Relaxed structures: Y6NiI10

The amount of Te in Y6NiI10 was varied, by putting it in place of one I atom (site 2 of 5) in cells of 34 and 17 atoms. In each cell the atoms and the lattice relaxed.

Y6NiI10 (P-1), relaxed in HSE06:
{"group": "P-1", "cell": {"a": 7.68, "b": 9.616, "c": 9.642, "alpha": 106.88, "beta": 96.64, "gamma": 104.24}, "sites": [["I", "2i", 0.0872, 0.3748, 0.8198], ["I", "2i", 0.2336, 0.7467, 0.6574], ["I", "2i", 0.2546, 0.0859, 0.4625], ["I", "2i", 0.3439, 0.4481, 0.273], ["I", "2i", 0.455, 0.8134, 0.0939], ["Ni", "1a", 0, 0, 0], ["Y", "2i", 0.0345, 0.7212, 0.9172], ["Y", "2i", 0.1141, 0.0418, 0.7642], ["Y", "2i", 0.3373, 0.1192, 0.1605]]}

Te substituting for I (site 2 of 5) in Y6NiI10 (P-1), 5% Te, spin-polarized, relaxed in HSE06:
34
Lattice="5.2287 9.3976 0.1137 3.5438 -6.0379 -9.0381 -6.5178 3.2273 -9.0619" pbc="T T T"
Ni -2.974 -2.805 -18.093
Y 1.23 5.366 -15.889
I -1.787 0.462 -15.558
I 3.457 5.895 -13.822
I -0.107 4 -13.195
I 3.901 2.064 -12.106
Te -3.749 2.069 -11.991
I -0.135 -0.018 -11.494
Y 2.123 4.446 -11.119
I 3.53 -1.931 -10.645
I 1.101 7.373 -10.583
Y -1.096 2.669 -10.479
Y 6.626 2.729 -10.456
Y 2.122 0.962 -9.773
I -2.705 5.399 -9.781
I 4.96 5.359 -9.824
Y -0.193 10.282 -9.723
Ni 1.107 3.285 -9.003
Y 2.527 -3.689 -8.337
I 4.969 1.268 -8.164
Y 0.092 5.608 -8.238
I -2.703 1.198 -8.081
Y 3.225 3.885 -7.553
Y -4.343 3.86 -7.546
I 1.168 -0.807 -7.407
I -1.235 8.539 -7.33
Y 0.088 2.119 -6.886
I 2.384 6.589 -6.513
I -1.644 4.529 -5.871
I 6.033 4.559 -5.908
I 2.356 2.614 -4.831
I -1.217 0.735 -4.15
I 4.004 6.09 -2.379
Y 1.111 1.172 -2.145

Te substituting for I (site 2 of 5) in Y6NiI10 (P-1), 5% Te, spin-polarized, relaxed in PBEsol:
34
Lattice="5.0653 9.1261 0.044 3.5538 -5.8666 -8.8005 -6.3431 3.214 -8.8002" pbc="T T T"
Y 1.248 5.32 -15.456
I -1.543 0.628 -15.138
I 3.506 5.783 -13.445
I -0.091 3.917 -12.898
Te -3.62 2.004 -11.853
I 3.833 1.989 -11.888
I -0.124 -0.066 -11.217
Y 2.147 4.361 -10.893
I 3.52 -1.864 -10.405
I 1.112 7.223 -10.401
Y -1.101 2.61 -10.27
Y 6.496 2.652 -10.227
I -2.594 5.317 -9.576
I 4.876 5.275 -9.603
Y -0.189 10.036 -9.588
Y 2.143 0.893 -9.548
Ni 3.549 -5.86 -8.79
Ni 1.125 3.23 -8.782
Y 2.533 -3.538 -8.044
I 4.87 1.21 -7.95
Y 0.106 5.567 -8.025
I -2.606 1.179 -7.898
Y -4.207 3.826 -7.333
Y 3.262 3.835 -7.329
I 1.183 -0.766 -7.151
I -1.204 8.351 -7.153
Y 0.097 2.096 -6.673
I 2.405 6.527 -6.351
I -1.555 4.49 -5.662
I 5.924 4.493 -5.657
I 2.364 2.581 -4.686
I -1.246 0.735 -4.09
I 3.786 5.822 -2.367
Y 1.101 1.09 -2.136

Te substituting for I (site 2 of 5) in Y6NiI10 (P-1), 5% Te, spin-polarized, relaxed in r2SCAN:
34
Lattice="5.1808 9.3528 0.0474 3.6043 -5.9978 -8.9782 -6.4819 3.2883 -8.9992" pbc="T T T"
Ni -2.877 -2.704 -17.97
Y 1.28 5.434 -15.832
I -1.658 0.589 -15.458
I 3.526 5.949 -13.771
I -0.099 4.032 -13.158
I 3.884 2.065 -12.114
Te -3.749 2.104 -11.977
I -0.13 -0.012 -11.445
Y 2.152 4.472 -11.101
I 3.579 -1.898 -10.609
I 1.12 7.393 -10.584
Y -1.081 2.697 -10.458
Y 6.629 2.722 -10.461
I 4.977 5.373 -9.813
Y 2.145 0.979 -9.74
I -2.67 5.439 -9.75
Y -0.206 10.28 -9.736
Ni 1.133 3.314 -8.972
Y 2.587 -3.633 -8.269
Y 0.12 5.648 -8.21
I 4.981 1.278 -8.145
I -2.674 1.24 -8.045
Y -4.298 3.92 -7.485
Y 3.26 3.915 -7.518
I 1.201 -0.768 -7.343
I -1.243 8.56 -7.311
Y 0.111 2.15 -6.844
I 2.429 6.639 -6.5
I 6.082 4.582 -5.866
I -1.579 4.582 -5.807
I 2.395 2.642 -4.803
I -1.239 0.737 -4.145
I 3.93 6.023 -2.432
Y 1.105 1.161 -2.148

Te substituting for I (site 2 of 5) in Y6NiI10 (P-1), 10% Te, spin-polarized, relaxed in HSE06:
17
Lattice="7.6234 0.0743 0.0652 -2.399 9.2784 -0.0067 -1.1319 -3.3279 9.0576" pbc="T T T"
Ni 7.608 0.071 0.073
Y 6.619 2.332 0.754
I 1.411 7.245 0.928
Y 2.159 0.618 1.494
I 5.289 5.303 1.664
Y 4.166 8.125 2.222
I 1.202 3.258 2.504
I 4.898 1.297 3.147
I 1.219 -0.674 4.174
I 2.854 6.772 4.925
Te -0.781 4.768 6.044
I 2.86 2.725 6.649
Y -0.024 -2.174 6.831
I -1.139 0.716 7.455
Y 1.816 5.376 7.555
I 2.694 -1.184 8.306
Y -2.487 3.699 8.269

Te substituting for I (site 2 of 5) in Y6NiI10 (P-1), 10% Te, spin-polarized, relaxed in PBEsol:
17
Lattice="7.4565 0.0383 0.0262 -2.3879 9.0648 -0.0455 -1.1362 -3.2917 8.8356" pbc="T T T"
Ni 7.442 0.038 0.034
Y 6.461 2.299 0.725
I 1.334 7.023 0.85
Y 2.158 0.614 1.47
I 5.145 5.12 1.616
Y 4.021 7.913 2.139
I 1.233 3.255 2.446
I 4.809 1.284 3.13
I 1.242 -0.666 4.11
I 2.67 6.551 4.697
Te -0.855 4.556 5.737
I 2.674 2.516 6.419
Y -0.045 -2.172 6.623
I -1.153 0.686 7.214
Y 1.671 5.171 7.288
I 2.602 -1.185 8.049
Y -2.492 3.527 8.011

Te substituting for I (site 2 of 5) in Y6NiI10 (P-1), 10% Te, spin-polarized, relaxed in r2SCAN:
17
Lattice="7.6144 0.0455 0.0321 -2.4308 9.2717 -0.0376 -1.1568 -3.3582 9.0228" pbc="T T T"
Ni 7.601 0.044 0.042
Y 6.612 2.321 0.724
I 1.372 7.221 0.878
Y 2.169 0.618 1.494
I 5.251 5.265 1.632
Y 4.128 8.093 2.162
I 1.233 3.283 2.485
I 4.927 1.29 3.151
I 1.236 -0.675 4.172
I 2.77 6.708 4.833
Te -0.874 4.709 5.944
I 2.77 2.636 6.565
Y -0.053 -2.206 6.792
I -1.173 0.69 7.395
Y 1.742 5.308 7.453
I 2.666 -1.23 8.243
Y -2.547 3.643 8.204
